Relaxed structures: Cd2GeSiO6

One point defect at a time was put into Cd2GeSiO6: Cd-on-Ge antisite; Cd interstitial; H interstitial. The perfect cell has 40 atoms. Its lattice was held, and the atoms relaxed.

A neutral Cd-on-Ge antisite in Cd2GeSiO6 (R3), 40-atom cell, spin-polarized, relaxed in r2SCAN:
{"group": "R3", "cell": {"a": 9.999, "c": 15.007}, "sites": [["Cd", "3a", 0, 0, 0.3643], ["Cd", "3a", 0, 0, 0.6431], ["Cd", "3a", 0, 0, 0.848], ["Cd", "9b", 0.0025, 0.5038, 0.3693], ["Cd", "9b", 0.1635, 0.3381, 0.9688], ["Ge", "9b", 0.0008, 0.5, 0.8387], ["O", "9b", 0.001, 0.1936, 0.4296], ["O", "9b", 0.0064, 0.8198, 0.5656], ["O", "9b", 0.0083, 0.3085, 0.5668], ["O", "9b", 0.0217, 0.8663, 0.2334], ["O", "9b", 0.028, 0.1635, 0.0961], ["O", "9b", 0.0332, 0.6673, 0.0972], ["O", "9b", 0.1666, 0.7075, 0.574], ["O", "9b", 0.1875, 0.4782, 0.4277], ["Si", "3a", 0, 0, 0.1593], ["Si", "9b", 0.0106, 0.5063, 0.1612]]}

A neutral Cd-on-Ge antisite in Cd2GeSiO6 (R3), 40-atom cell, spin-polarized, relaxed in PBEsol:
{"group": "R3", "cell": {"a": 10.02, "c": 14.959}, "sites": [["Cd", "3a", 0, 0, 0.3649], ["Cd", "3a", 0, 0, 0.6433], ["Cd", "3a", 0, 0, 0.8486], ["Cd", "9b", 0.002, 0.503, 0.3699], ["Cd", "9b", 0.1635, 0.3375, 0.9678], ["Ge", "9b", 0.0008, 0.5006, 0.8385], ["O", "9b", 0.0003, 0.6992, 0.4301], ["O", "9b", 0.0008, 0.1937, 0.4288], ["O", "9b", 0.0073, 0.8206, 0.5659], ["O", "9b", 0.0081, 0.3085, 0.5672], ["O", "9b", 0.0208, 0.8661, 0.2338], ["O", "9b", 0.0286, 0.1636, 0.0954], ["O", "9b", 0.1675, 0.7083, 0.575], ["O", "9b", 0.1869, 0.4791, 0.4276], ["Si", "3a", 0, 0, 0.1593], ["Si", "9b", 0.01, 0.5054, 0.1612]]}

A neutral Cd-on-Ge antisite in Cd2GeSiO6 (R3), 40-atom cell, spin-polarized, relaxed in r2SCAN+rVV10:
{"group": "R3", "cell": {"a": 9.98, "c": 14.929}, "sites": [["Cd", "3a", 0, 0, 0.3643], ["Cd", "3a", 0, 0, 0.6434], ["Cd", "3a", 0, 0, 0.8483], ["Cd", "9b", 0.003, 0.5041, 0.3693], ["Cd", "9b", 0.1634, 0.338, 0.969], ["Ge", "9b", 0.0008, 0.4999, 0.8389], ["O", "9b", 0.0011, 0.1938, 0.4294], ["O", "9b", 0.0063, 0.8197, 0.566], ["O", "9b", 0.0086, 0.3086, 0.5672], ["O", "9b", 0.0218, 0.8663, 0.2337], ["O", "9b", 0.0279, 0.1635, 0.0957], ["O", "9b", 0.0336, 0.6675, 0.0968], ["O", "9b", 0.1664, 0.7071, 0.574], ["O", "9b", 0.1879, 0.4783, 0.4273], ["Si", "3a", 0, 0, 0.1591], ["Si", "9b", 0.0106, 0.5064, 0.161]]}

A neutral Cd interstitial in Cd2GeSiO6 (R3), 40-atom cell, relaxed in r2SCAN:
{"group": "R3", "cell": {"a": 9.999, "c": 15.007}, "sites": [["Cd", "3a", 0, 0, 0.3817], ["Cd", "3a", 0, 0, 0.6199], ["Cd", "3a", 0, 0, 0.9995], ["Cd", "9b", 0.0071, 0.5041, 0.3671], ["Cd", "9b", 0.1701, 0.8287, 0.9667], ["Ge", "3a", 0, 0, 0.8156], ["Ge", "9b", 0.0011, 0.4906, 0.844], ["O", "9b", 0.0046, 0.1535, 0.1189], ["O", "9b", 0.0069, 0.2038, 0.4324], ["O", "9b", 0.0072, 0.8045, 0.5668], ["O", "9b", 0.0126, 0.3741, 0.2353], ["O", "9b", 0.0391, 0.6804, 0.0956], ["O", "9b", 0.0399, 0.8768, 0.2519], ["O", "9b", 0.17, 0.1586, 0.8812], ["O", "9b", 0.1763, 0.0464, 0.7483], ["Si", "3a", 0, 0, 0.186], ["Si", "9b", 0.1577, 0.8232, 0.4892]]}

A neutral Cd interstitial in Cd2GeSiO6 (R3), 40-atom cell, relaxed in PBEsol:
{"group": "R3", "cell": {"a": 10.02, "c": 14.959}, "sites": [["Cd", "3a", 0, 0, 0.3821], ["Cd", "3a", 0, 0, 0.619], ["Cd", "3a", 0, 0, 0.9989], ["Cd", "9b", 0.0076, 0.5043, 0.3676], ["Cd", "9b", 0.1704, 0.8282, 0.9664], ["Ge", "3a", 0, 0, 0.8157], ["Ge", "9b", 0.0008, 0.4913, 0.8437], ["O", "9b", 0.0054, 0.1535, 0.117], ["O", "9b", 0.0065, 0.2033, 0.4318], ["O", "9b", 0.0084, 0.8053, 0.5677], ["O", "9b", 0.0122, 0.3732, 0.2357], ["O", "9b", 0.038, 0.6793, 0.0954], ["O", "9b", 0.0392, 0.8766, 0.2516], ["O", "9b", 0.17, 0.1579, 0.8831], ["O", "9b", 0.1766, 0.0461, 0.7485], ["Si", "3a", 0, 0, 0.1851], ["Si", "9b", 0.1586, 0.8241, 0.4897]]}

A neutral Cd interstitial in Cd2GeSiO6 (R3), 40-atom cell, relaxed in r2SCAN+rVV10:
{"group": "R3", "cell": {"a": 9.98, "c": 14.929}, "sites": [["Cd", "3a", 0, 0, 0.3825], ["Cd", "3a", 0, 0, 0.6194], ["Cd", "3a", 0, 0, 0.9995], ["Cd", "9b", 0.0069, 0.504, 0.3671], ["Cd", "9b", 0.1701, 0.8288, 0.9669], ["Ge", "3a", 0, 0, 0.8151], ["Ge", "9b", 0.0013, 0.4903, 0.8445], ["O", "9b", 0.0036, 0.1532, 0.1195], ["O", "9b", 0.0069, 0.2042, 0.4321], ["O", "9b", 0.0072, 0.8042, 0.5671], ["O", "9b", 0.012, 0.3744, 0.2356], ["O", "9b", 0.0396, 0.6813, 0.0951], ["O", "9b", 0.0406, 0.8772, 0.2529], ["O", "9b", 0.1698, 0.1595, 0.8806], ["O", "9b", 0.1766, 0.0471, 0.7473], ["Si", "3a", 0, 0, 0.1866], ["Si", "9b", 0.1574, 0.8227, 0.4887]]}

A neutral H interstitial in Cd2GeSiO6 (R3), 40-atom cell, relaxed in r2SCAN:
41
Lattice="5.0022 -2.8865 -4.9996 5.0022 5.7731 0 5.0022 -2.8865 4.9996" pbc="T T T"
O 8.49 1.62 -3.878
O 6.422 -2.683 -3.474
O 6.427 -0.008 -3.035
Cd 4.51 -1.49 -2.454
Ge 7.546 -1.473 -2.47
Si 7.372 1.402 -2.482
Cd 10.462 1.385 -2.47
O 8.454 0.069 -1.887
O 8.446 2.581 -1.572
O 8.508 -2.697 -1.393
O 3.454 0.169 -1.429
O 11.69 -1.102 -1.131
O 6.371 1.697 -1.044
O 6.413 -1.747 -0.943
O 11.475 1.456 -0.534
O 6.379 4.382 -0.539
Cd 5.423 0.001 -0.094
Si 7.372 -2.883 0.043
Cd 10.486 -2.735 -0.016
Si 2.367 0.005 0.032
Cd 4.353 2.88 -0.041
Ge 7.458 2.911 -0.025
Ge 12.589 0.04 0.085
Cd 9.411 0.068 0.06
O 3.423 -1.37 0.547
O 8.429 -4.186 0.705
O 8.426 -1.698 0.909
O 3.487 1.123 0.924
O 8.414 1.727 1.162
O 6.371 -2.656 1.523
O 11.395 -0.351 1.492
O 6.284 2.537 1.464
O 6.297 -0.051 1.928
Si 7.205 1.293 2.334
Cd 4.427 -1.382 2.407
Ge 7.515 -1.508 2.525
Cd 10.483 1.361 2.467
O 8.41 0.088 2.984
O 9.031 2.779 3.837
O 6.435 -1.67 4.112
H 4.816 -2.771 4.367

A neutral H interstitial in Cd2GeSiO6 (R3), 40-atom cell, relaxed in PBEsol:
41
Lattice="4.9863 -2.8926 -5.0102 4.9863 5.7853 0 4.9863 -2.8926 5.0102" pbc="T T T"
O 8.472 1.62 -3.889
O 6.398 -2.691 -3.476
O 6.399 -0.005 -3.043
Cd 4.483 -1.49 -2.456
Ge 7.523 -1.472 -2.474
Si 7.349 1.408 -2.487
Cd 10.436 1.392 -2.476
O 8.438 0.077 -1.888
O 8.425 2.586 -1.584
O 8.492 -2.699 -1.388
O 3.444 0.166 -1.428
O 11.629 -1.113 -1.121
O 6.34 1.7 -1.042
O 6.383 -1.75 -0.945
O 11.427 1.459 -0.535
O 6.348 4.386 -0.535
Cd 5.419 0 -0.092
Si 7.348 -2.889 0.044
Cd 10.46 -2.752 -0.012
Si 2.359 0.001 0.034
Cd 4.335 2.885 -0.037
Ge 7.437 2.91 -0.022
Ge 12.552 0.039 0.08
Cd 9.382 0.06 0.059
O 3.425 -1.372 0.543
O 8.415 -4.192 0.702
O 8.408 -1.701 0.91
O 3.484 1.125 0.92
O 8.4 1.714 1.16
O 6.34 -2.664 1.525
O 11.35 -0.347 1.499
O 6.268 2.548 1.482
O 6.267 -0.055 1.935
Si 7.186 1.295 2.349
Cd 4.391 -1.374 2.409
Ge 7.485 -1.512 2.532
Cd 10.461 1.366 2.475
O 8.387 0.092 3.002
O 9.001 2.79 3.819
O 6.391 -1.685 4.127
H 4.827 -2.746 4.335

A neutral H interstitial in Cd2GeSiO6 (R3), 40-atom cell, relaxed in r2SCAN+rVV10:
41
Lattice="4.9764 -2.8811 -4.9902 4.9764 5.7622 0 4.9764 -2.8811 4.9902" pbc="T T T"
O 8.449 1.615 -3.87
O 6.387 -2.678 -3.469
O 6.388 -0.011 -3.028
Ge 7.511 -1.472 -2.466
Si 7.331 1.397 -2.477
Cd 10.408 1.384 -2.466
Cd 4.489 -1.485 -2.448
O 8.415 0.067 -1.883
O 8.408 2.573 -1.57
O 8.467 -2.696 -1.391
O 3.44 0.172 -1.429
O 11.62 -1.097 -1.127
O 6.332 1.696 -1.042
O 6.375 -1.747 -0.943
O 11.406 1.453 -0.528
O 6.343 4.374 -0.537
Cd 5.399 -0.001 -0.09
Si 7.33 -2.878 0.044
Cd 10.43 -2.729 -0.017
Si 2.355 0.006 0.03
Cd 4.335 2.875 -0.043
Ge 7.424 2.906 -0.026
Ge 12.524 0.038 0.086
Cd 9.368 0.073 0.059
O 3.415 -1.366 0.539
O 8.387 -4.178 0.705
O 8.386 -1.692 0.905
O 3.476 1.121 0.922
O 8.378 1.73 1.162
O 6.331 -2.648 1.52
O 11.328 -0.355 1.489
O 6.246 2.533 1.46
O 6.259 -0.05 1.928
Si 7.166 1.295 2.332
Cd 4.4 -1.389 2.403
Ge 7.477 -1.501 2.519
Cd 10.431 1.357 2.462
O 8.371 0.092 2.977
O 8.986 2.768 3.832
O 6.396 -1.665 4.104
H 4.798 -2.767 4.361
